Crystal record: V2Re (P-3m1)

V2Re was modelled from V2W (P-3m1) by replacing W by Re.

We optimised the atoms and lattice with plane-wave r2SCAN in our DFT code, keeping the symmetry. For comparison we relaxed it with PBEsol (our DFT code).

Computing times, on virtual CPUs of a shared AMD EPYC server
Method | k-points | One run
r2SCAN (our DFT code) | 10×10×14 | 29 s on 1 CPU
PBEsol (our DFT code) | 10×10×14 | 21 s on 1 CPU
TM (VASP) | 10×10×14 | not given
SCAN (GPAW) | 10×10×14 | not given
HSE06 (our DFT code) | 8×8×11 | 51 s on 2 CPUs
HISS+SOC (our DFT code) | 8×8×11 | 2.4 min on 8 CPUs
RPA@r2SCAN (VASP) | n/a | not given
One run is the wall time to compute the 3-atom cell from scratch, at fixed geometry with those k-points, plus any analysis of its bands, orbitals and charges, which differs between methods. The RPA's time for a cell covers about twenty starts of its program, on the primitive cell and several k-meshes, which count as one run.

The plasma energy is the unscreened one, from the bands' slopes on the Fermi surface, which was sampled on a fine grid of its own, and not on the k-mesh. It is not the plasmon's energy, which is shifted by transitions between bands. Among metals that have been measured, Drude fits to optical data mostly come within 10% of such values for simple and noble metals. They are up to about 40% lower for transition metals and their compounds, and lower still for strongly correlated ones. The mean over directions is a root mean square. Spin-orbit coupling can matter with Re: in tests on metals with 5d elements, it lowered the plasma energy by 5% typically and 17% at most. The resistivity is only the part that phonons cause in a perfect, ordered crystal, by the Boltzmann equation with harmonic phonons and no thermal expansion. In tests, half of 74 compounds measured 1.1 to 2 times r2SCAN's value, or 1.2 to 2.1 times PBEsol's, in part from their defects. A quarter measured more, carbides often several times as much, and a few about a third less than was computed. Spin-orbit coupling is left out, and can matter with Re: in tests with Ta, W, Re, Ir and Pt, leaving it out put the resistivity 4 to 36% low. The mean over directions is the inverse of the mean conductivity, and is near a polycrystal's value.

Property | r2SCAN | PBEsol
Formation energy (eV/atom) | −0.375 | −0.320
Volume per atom (Å³) | 13.60 | 13.37
Resistivity from phonons at 300 K (mean over directions), in μΩ cm | 6.2 | 5.6
Drude plasma energy (mean over directions), in eV | 6.13 | 6.35

It has no band gap in r2SCAN, and the states at the Fermi level are mainly V d. It has none in HSE06 or HISS+SOC either.

At 0 K, r2SCAN finds no imaginary vibration in a supercell of 240 atoms. The RPA's numerical error is about 5 meV per atom in a crystal with a clear gap and 15 in one without, or at times three times that, so it doesn't resolve smaller differences. In RPA@r2SCAN (VASP), at the r2SCAN geometry, this crystal's formation energy from the elements is −0.332 eV/atom.

data_V2Re
_symmetry_space_group_name_H-M 'P-3m1'
_symmetry_Int_Tables_number 164
_cell_length_a 4.208
_cell_length_b 4.208
_cell_length_c 2.661
_cell_angle_alpha 90
_cell_angle_beta 90
_cell_angle_gamma 120
loop_
_atom_site_label
_atom_site_fract_x
_atom_site_fract_y
_atom_site_fract_z
V1 0.3333 0.6667 0.3294
Re1 0 0 0